Relaxed structures: Pd5CdAs

One point defect at a time was put into Pd5CdAs: Pd-on-As antisite; Cd-on-As antisite; Pd vacancy (12-fold site). The perfect cell has 28 atoms. Its lattice was held, and the atoms relaxed.

Pd5CdAs (P4/mmm), relaxed in r2SCAN (VASP):
{"group": "P4/mmm", "cell": {"a": 4.014, "c": 7.04}, "sites": [["As", "1b", 0, 0, 0.5], ["Cd", "1c", 0.5, 0.5, 0], ["Pd", "1a", 0, 0, 0], ["Pd", "4i", 0, 0.5, 0.2901]]}

Pd5CdAs (P4/mmm), relaxed in PBEsol (VASP):
{"group": "P4/mmm", "cell": {"a": 3.986, "c": 6.959}, "sites": [["As", "1b", 0, 0, 0.5], ["Cd", "1c", 0.5, 0.5, 0], ["Pd", "1a", 0, 0, 0], ["Pd", "4i", 0, 0.5, 0.2894]]}

A neutral Pd-on-As antisite in Pd5CdAs (P4/mmm), 28-atom cell, relaxed in r2SCAN (VASP):
{"group": "I4/mmm", "cell": {"a": 8.029, "c": 14.08}, "sites": [["As", "2b", 0, 0, 0.5], ["As", "4c", 0, 0.5, 0], ["Cd", "8f", 0.25, 0.25, 0.25], ["Pd", "2a", 0, 0, 0], ["Pd", "4d", 0, 0.5, 0.25], ["Pd", "4e", 0, 0, 0.246], ["Pd", "16n", 0, 0.2477, 0.395], ["Pd", "16n", 0, 0.2587, 0.109]]}

A neutral Pd-on-As antisite in Pd5CdAs (P4/mmm), 28-atom cell, relaxed in PBEsol (VASP):
{"group": "I4/mmm", "cell": {"a": 7.971, "c": 13.919}, "sites": [["As", "2b", 0, 0, 0.5], ["As", "4c", 0, 0.5, 0], ["Cd", "8f", 0.25, 0.25, 0.25], ["Pd", "2a", 0, 0, 0], ["Pd", "4d", 0, 0.5, 0.25], ["Pd", "4e", 0, 0, 0.2464], ["Pd", "16n", 0, 0.248, 0.3946], ["Pd", "16n", 0, 0.2579, 0.1091]]}

A neutral Cd-on-As antisite in Pd5CdAs (P4/mmm), 28-atom cell, relaxed in r2SCAN (VASP):
{"group": "I4/mmm", "cell": {"a": 8.029, "c": 14.08}, "sites": [["As", "2b", 0, 0, 0.5], ["As", "4c", 0, 0.5, 0], ["Cd", "2a", 0, 0, 0], ["Cd", "8f", 0.25, 0.25, 0.25], ["Pd", "4d", 0, 0.5, 0.25], ["Pd", "4e", 0, 0, 0.2466], ["Pd", "16n", 0, 0.2473, 0.395], ["Pd", "16n", 0, 0.2608, 0.1109]]}

A neutral Cd-on-As antisite in Pd5CdAs (P4/mmm), 28-atom cell, relaxed in PBEsol (VASP):
{"group": "I4/mmm", "cell": {"a": 7.971, "c": 13.919}, "sites": [["As", "2b", 0, 0, 0.5], ["As", "4c", 0, 0.5, 0], ["Cd", "2a", 0, 0, 0], ["Cd", "8f", 0.25, 0.25, 0.25], ["Pd", "4d", 0, 0.5, 0.25], ["Pd", "4e", 0, 0, 0.247], ["Pd", "16n", 0, 0.2476, 0.3946], ["Pd", "16n", 0, 0.2604, 0.1111]]}

A neutral Pd vacancy (12-fold site) in Pd5CdAs (P4/mmm), 28-atom cell, relaxed in r2SCAN (VASP):
{"group": "I4/mmm", "cell": {"a": 8.029, "c": 14.08}, "sites": [["As", "4d", 0, 0.5, 0.25], ["As", "4e", 0, 0, 0.2495], ["Cd", "8h", 0.2448, 0.2448, 0], ["Pd", "2b", 0, 0, 0.5], ["Pd", "4c", 0, 0.5, 0], ["Pd", "16n", 0, 0.2501, 0.3557], ["Pd", "16n", 0, 0.2502, 0.145]]}

A neutral Pd vacancy (12-fold site) in Pd5CdAs (P4/mmm), 28-atom cell, relaxed in PBEsol (VASP):
{"group": "I4/mmm", "cell": {"a": 7.971, "c": 13.919}, "sites": [["As", "4d", 0, 0.5, 0.25], ["As", "4e", 0, 0, 0.2494], ["Cd", "8h", 0.2451, 0.2451, 0], ["Pd", "2b", 0, 0, 0.5], ["Pd", "4c", 0, 0.5, 0], ["Pd", "16n", 0, 0.2499, 0.356], ["Pd", "16n", 0, 0.2504, 0.1447]]}
